Relaxed structures: CrIn2Se2S2

In CrIn2Se2S2, the spins of the Cr atoms were started parallel, alternating in sign from one plane of Cr to the next, or absent. Indices refer to the conventional cell of the ordered crystal (Imma). The atoms, the lattice and the sizes of the moments relaxed in each state.

CrIn2Se2S2 (Imma), spins ferromagnetic, relaxed in r2SCAN:
{"group": "Imma", "cell": {"a": 7.818, "b": 7.972, "c": 10.605}, "sites": [["Cr", "4d", 0.25, 0.25, 0.75], ["In", "4a", 0, 0, 0], ["In", "4e", 0, 0.25, 0.3881], ["S", "8i", 0.2279, 0.25, 0.9804], ["Se", "8h", 0, 0.0301, 0.7453]]}

CrIn2Se2S2 (Imma), spins ferromagnetic, relaxed in PBEsol:
{"group": "Imma", "cell": {"a": 7.611, "b": 7.87, "c": 10.709}, "sites": [["Cr", "4d", 0.25, 0.25, 0.75], ["In", "4a", 0, 0, 0], ["In", "4e", 0, 0.25, 0.3885], ["S", "8i", 0.2314, 0.25, 0.9713], ["Se", "8h", 0, 0.0362, 0.7475]]}

CrIn2Se2S2 (Imma), spins alternating (110) planes, relaxed in r2SCAN:
{"group": "Imma", "cell": {"a": 7.738, "b": 7.976, "c": 10.71}, "sites": [["Cr", "4d", 0.25, 0.25, 0.75], ["In", "4a", 0, 0, 0], ["In", "4e", 0, 0.25, 0.3863], ["S", "8i", 0.2292, 0.25, 0.9789], ["Se", "8h", 0, 0.0267, 0.7479]]}

CrIn2Se2S2 (Imma), spins alternating (110) planes, relaxed in PBEsol:
{"group": "Imma", "cell": {"a": 7.548, "b": 7.902, "c": 10.787}, "sites": [["Cr", "4d", 0.25, 0.25, 0.75], ["In", "4a", 0, 0, 0], ["In", "4e", 0, 0.25, 0.3859], ["S", "8i", 0.232, 0.25, 0.9715], ["Se", "8h", 0, 0.0328, 0.7495]]}

CrIn2Se2S2 (Imma), no spin, relaxed in r2SCAN:
{"group": "Imma", "cell": {"a": 7.359, "b": 7.741, "c": 11.017}, "sites": [["Cr", "4c", 0.25, 0.25, 0.25], ["In", "4a", 0, 0, 0], ["In", "4e", 0, 0.25, 0.6092], ["S", "8i", 0.2387, 0.25, 0.0376], ["Se", "8h", 0, 0.0263, 0.2472]]}

CrIn2Se2S2 (Imma), no spin, relaxed in PBEsol:
{"group": "Imma", "cell": {"a": 7.233, "b": 7.734, "c": 11.036}, "sites": [["Cr", "4c", 0.25, 0.25, 0.25], ["In", "4a", 0, 0, 0], ["In", "4e", 0, 0.25, 0.6089], ["S", "8i", 0.2397, 0.25, 0.0429], ["Se", "8h", 0, 0.0293, 0.2471]]}
